Relaxed structures: TaNb5S6

Biaxial strain was applied to TaNb5S6 in the (0001) plane. Positive strain is tensile. The atoms and the rest of the lattice relaxed, so that the only stress is the imposed one.

TaNb5S6 (P-31m), relaxed in LDA (VASP):
{"group": "P-31m", "cell": {"a": 5.621, "c": 6.608}, "sites": [["Nb", "1b", 0, 0, 0.5], ["Nb", "2c", "1/3", "2/3", 0], ["Nb", "2d", "1/3", "2/3", 0.5], ["S", "6k", 0, 0.3316, 0.751], ["Ta", "1a", 0, 0, 0]]}

TaNb5S6 (P-31m), relaxed in r2SCAN+SOC (our DFT code):
{"group": "P-31m", "cell": {"a": 5.696, "c": 6.64}, "sites": [["Nb", "1b", 0, 0, 0.5], ["Nb", "2c", "1/3", "2/3", 0], ["Nb", "2d", "1/3", "2/3", 0.5], ["S", "6k", 0, 0.3318, 0.2491], ["Ta", "1a", 0, 0, 0]]}

TaNb5S6 (P-31m), relaxed in TM (VASP):
{"group": "P-31m", "cell": {"a": 5.631, "c": 6.676}, "sites": [["Nb", "1b", 0, 0, 0.5], ["Nb", "2c", "1/3", "2/3", 0], ["Nb", "2d", "1/3", "2/3", 0.5], ["S", "6k", 0, 0.3321, 0.7506], ["Ta", "1a", 0, 0, 0]]}

TaNb5S6 (P-31m), relaxed in HISS (our DFT code):
{"group": "P-31m", "cell": {"a": 5.635, "c": 6.604}, "sites": [["Nb", "1b", 0, 0, 0.5], ["Nb", "2c", "1/3", "2/3", 0], ["Nb", "2d", "1/3", "2/3", 0.5], ["S", "6k", 0, 0.3321, 0.7507], ["Ta", "1a", 0, 0, 0]]}

TaNb5S6 (P-31m), +1% biaxial strain in the (0001) plane, relaxed in r2SCAN (our DFT code):
{"group": "P-31m", "cell": {"a": 5.753, "c": 6.59}, "sites": [["Nb", "1b", 0, 0, 0.5], ["Nb", "2c", "1/3", "2/3", 0], ["Nb", "2d", "1/3", "2/3", 0.5], ["S", "6k", 0, 0.3317, 0.751], ["Ta", "1a", 0, 0, 0]]}

TaNb5S6 (P-31m), +1% biaxial strain in the (0001) plane, relaxed in PBEsol (our DFT code):
{"group": "P-31m", "cell": {"a": 5.681, "c": 6.558}, "sites": [["Nb", "1b", 0, 0, 0.5], ["Nb", "2c", "1/3", "2/3", 0], ["Nb", "2d", "1/3", "2/3", 0.5], ["S", "6k", 0, 0.3322, 0.7506], ["Ta", "1a", 0, 0, 0]]}

TaNb5S6 (P-31m), +1% biaxial strain in the (0001) plane, relaxed in LDA (VASP):
{"group": "P-31m", "cell": {"a": 5.677, "c": 6.558}, "sites": [["Nb", "1b", 0, 0, 0.5], ["Nb", "2c", "1/3", "2/3", 0], ["Nb", "2d", "1/3", "2/3", 0.5], ["S", "6k", 0, 0.3315, 0.7511], ["Ta", "1a", 0, 0, 0]]}

TaNb5S6 (P-31m), +1% biaxial strain in the (0001) plane, relaxed in r2SCAN+SOC (our DFT code):
{"group": "P-31m", "cell": {"a": 5.753, "c": 6.59}, "sites": [["Nb", "1b", 0, 0, 0.5], ["Nb", "2c", "1/3", "2/3", 0], ["Nb", "2d", "1/3", "2/3", 0.5], ["S", "6k", 0, 0.3317, 0.249], ["Ta", "1a", 0, 0, 0]]}

TaNb5S6 (P-31m), +1% biaxial strain in the (0001) plane, relaxed in TM (VASP):
{"group": "P-31m", "cell": {"a": 5.687, "c": 6.623}, "sites": [["Nb", "1b", 0, 0, 0.5], ["Nb", "2c", "1/3", "2/3", 0], ["Nb", "2d", "1/3", "2/3", 0.5], ["S", "6k", 0, 0.332, 0.2493], ["Ta", "1a", 0, 0, 0]]}

TaNb5S6 (P-31m), +1% biaxial strain in the (0001) plane, relaxed in HSE06 (our DFT code):
{"group": "P-31m", "cell": {"a": 5.706, "c": 6.558}, "sites": [["Nb", "1b", 0, 0, 0.5], ["Nb", "2c", "1/3", "2/3", 0], ["Nb", "2d", "1/3", "2/3", 0.5], ["S", "6k", 0, 0.3322, 0.2494], ["Ta", "1a", 0, 0, 0]]}

TaNb5S6 (P-31m), +2% biaxial strain in the (0001) plane, relaxed in r2SCAN (our DFT code):
{"group": "P-31m", "cell": {"a": 5.81, "c": 6.542}, "sites": [["Nb", "1b", 0, 0, 0.5], ["Nb", "2c", "1/3", "2/3", 0], ["Nb", "2d", "1/3", "2/3", 0.5], ["S", "6k", 0, 0.3316, 0.751], ["Ta", "1a", 0, 0, 0]]}

TaNb5S6 (P-31m), +2% biaxial strain in the (0001) plane, relaxed in PBEsol (our DFT code):
{"group": "P-31m", "cell": {"a": 5.737, "c": 6.51}, "sites": [["Nb", "1b", 0, 0, 0.5], ["Nb", "2c", "1/3", "2/3", 0], ["Nb", "2d", "1/3", "2/3", 0.5], ["S", "6k", 0, 0.3321, 0.2493], ["Ta", "1a", 0, 0, 0]]}

TaNb5S6 (P-31m), +2% biaxial strain in the (0001) plane, relaxed in LDA (VASP):
{"group": "P-31m", "cell": {"a": 5.733, "c": 6.509}, "sites": [["Nb", "1b", 0, 0, 0.5], ["Nb", "2c", "1/3", "2/3", 0], ["Nb", "2d", "1/3", "2/3", 0.5], ["S", "6k", 0, 0.3314, 0.2489], ["Ta", "1a", 0, 0, 0]]}

TaNb5S6 (P-31m), +2% biaxial strain in the (0001) plane, relaxed in r2SCAN+SOC (our DFT code):
{"group": "P-31m", "cell": {"a": 5.81, "c": 6.542}, "sites": [["Nb", "1b", 0, 0, 0.5], ["Nb", "2c", "1/3", "2/3", 0], ["Nb", "2d", "1/3", "2/3", 0.5], ["S", "6k", 0, 0.3316, 0.2489], ["Ta", "1a", 0, 0, 0]]}

TaNb5S6 (P-31m), +2% biaxial strain in the (0001) plane, relaxed in TM (VASP):
{"group": "P-31m", "cell": {"a": 5.743, "c": 6.573}, "sites": [["Nb", "1b", 0, 0, 0.5], ["Nb", "2c", "1/3", "2/3", 0], ["Nb", "2d", "1/3", "2/3", 0.5], ["S", "6k", 0, 0.3319, 0.7508], ["Ta", "1a", 0, 0, 0]]}

TaNb5S6 (P-31m), +2% biaxial strain in the (0001) plane, relaxed in HSE06 (our DFT code):
{"group": "P-31m", "cell": {"a": 5.763, "c": 6.514}, "sites": [["Nb", "1b", 0, 0, 0.5], ["Nb", "2c", "1/3", "2/3", 0], ["Nb", "2d", "1/3", "2/3", 0.5], ["S", "6k", 0, 0.3321, 0.2494], ["Ta", "1a", 0, 0, 0]]}

TaNb5S6 (P-31m), +3% biaxial strain in the (0001) plane, relaxed in r2SCAN (our DFT code):
{"group": "P-31m", "cell": {"a": 5.866, "c": 6.495}, "sites": [["Nb", "1b", 0, 0, 0.5], ["Nb", "2c", "1/3", "2/3", 0], ["Nb", "2d", "1/3", "2/3", 0.5], ["S", "6k", 0, 0.3316, 0.7511], ["Ta", "1a", 0, 0, 0]]}

TaNb5S6 (P-31m), +3% biaxial strain in the (0001) plane, relaxed in PBEsol (our DFT code):
{"group": "P-31m", "cell": {"a": 5.793, "c": 6.464}, "sites": [["Nb", "1b", 0, 0, 0.5], ["Nb", "2c", "1/3", "2/3", 0], ["Nb", "2d", "1/3", "2/3", 0.5], ["S", "6k", 0, 0.332, 0.7507], ["Ta", "1a", 0, 0, 0]]}

TaNb5S6 (P-31m), +3% biaxial strain in the (0001) plane, relaxed in LDA (VASP):
{"group": "P-31m", "cell": {"a": 5.789, "c": 6.461}, "sites": [["Nb", "1b", 0, 0, 0.5], ["Nb", "2c", "1/3", "2/3", 0], ["Nb", "2d", "1/3", "2/3", 0.5], ["S", "6k", 0, 0.3313, 0.7512], ["Ta", "1a", 0, 0, 0]]}

TaNb5S6 (P-31m), +3% biaxial strain in the (0001) plane, relaxed in r2SCAN+SOC (our DFT code):
{"group": "P-31m", "cell": {"a": 5.866, "c": 6.495}, "sites": [["Nb", "1b", 0, 0, 0.5], ["Nb", "2c", "1/3", "2/3", 0], ["Nb", "2d", "1/3", "2/3", 0.5], ["S", "6k", 0, 0.3315, 0.2489], ["Ta", "1a", 0, 0, 0]]}

TaNb5S6 (P-31m), +3% biaxial strain in the (0001) plane, relaxed in TM (VASP):
{"group": "P-31m", "cell": {"a": 5.8, "c": 6.526}, "sites": [["Nb", "1b", 0, 0, 0.5], ["Nb", "2c", "1/3", "2/3", 0], ["Nb", "2d", "1/3", "2/3", 0.5], ["S", "6k", 0, 0.3318, 0.7509], ["Ta", "1a", 0, 0, 0]]}

TaNb5S6 (P-31m), +3% biaxial strain in the (0001) plane, relaxed in HSE06 (our DFT code):
{"group": "P-31m", "cell": {"a": 5.819, "c": 6.47}, "sites": [["Nb", "1b", 0, 0, 0.5], ["Nb", "2c", "1/3", "2/3", 0], ["Nb", "2d", "1/3", "2/3", 0.5], ["S", "6k", 0, 0.3321, 0.7507], ["Ta", "1a", 0, 0, 0]]}

TaNb5S6 (P-31m), +3% biaxial strain in the (0001) plane, relaxed in HISS (our DFT code):
{"group": "P-31m", "cell": {"a": 5.804, "c": 6.465}, "sites": [["Nb", "1b", 0, 0, 0.5], ["Nb", "2c", "1/3", "2/3", 0], ["Nb", "2d", "1/3", "2/3", 0.5], ["S", "6k", 0, 0.3319, 0.2492], ["Ta", "1a", 0, 0, 0]]}

TaNb5S6 (P-31m), +3% biaxial strain in the (0001) plane, other dimensions held, relaxed in r2SCAN (our DFT code):
{"group": "P-31m", "cell": {"a": 5.866, "c": 6.64}, "sites": [["Nb", "1b", 0, 0, 0.5], ["Nb", "2c", "1/3", "2/3", 0], ["Nb", "2d", "1/3", "2/3", 0.5], ["S", "6k", 0, 0.3314, 0.7512], ["Ta", "1a", 0, 0, 0]]}

TaNb5S6 (P-31m), +3% biaxial strain in the (0001) plane, other dimensions held, relaxed in PBEsol (our DFT code):
{"group": "P-31m", "cell": {"a": 5.793, "c": 6.609}, "sites": [["Nb", "1b", 0, 0, 0.5], ["Nb", "2c", "1/3", "2/3", 0], ["Nb", "2d", "1/3", "2/3", 0.5], ["S", "6k", 0, 0.3319, 0.7508], ["Ta", "1a", 0, 0, 0]]}

TaNb5S6 (P-31m), +3% biaxial strain in the (0001) plane, other dimensions held, relaxed in LDA (VASP):
{"group": "P-31m", "cell": {"a": 5.789, "c": 6.608}, "sites": [["Nb", "1b", 0, 0, 0.5], ["Nb", "2c", "1/3", "2/3", 0], ["Nb", "2d", "1/3", "2/3", 0.5], ["S", "6k", 0, 0.3312, 0.7513], ["Ta", "1a", 0, 0, 0]]}

TaNb5S6 (P-31m), +3% biaxial strain in the (0001) plane, other dimensions held, relaxed in r2SCAN+SOC (our DFT code):
{"group": "P-31m", "cell": {"a": 5.866, "c": 6.64}, "sites": [["Nb", "1b", 0, 0, 0.5], ["Nb", "2c", "1/3", "2/3", 0], ["Nb", "2d", "1/3", "2/3", 0.5], ["S", "6k", 0, 0.3314, 0.2488], ["Ta", "1a", 0, 0, 0]]}

TaNb5S6 (P-31m), +3% biaxial strain in the (0001) plane, other dimensions held, relaxed in TM (VASP):
{"group": "P-31m", "cell": {"a": 5.8, "c": 6.676}, "sites": [["Nb", "1b", 0, 0, 0.5], ["Nb", "2c", "1/3", "2/3", 0], ["Nb", "2d", "1/3", "2/3", 0.5], ["S", "6k", 0, 0.3317, 0.751], ["Ta", "1a", 0, 0, 0]]}

TaNb5S6 (P-31m), +3% biaxial strain in the (0001) plane, other dimensions held, relaxed in HSE06 (our DFT code):
{"group": "P-31m", "cell": {"a": 5.819, "c": 6.606}, "sites": [["Nb", "1b", 0, 0, 0.5], ["Nb", "2c", "1/3", "2/3", 0], ["Nb", "2d", "1/3", "2/3", 0.5], ["S", "6k", 0, 0.3319, 0.7508], ["Ta", "1a", 0, 0, 0]]}
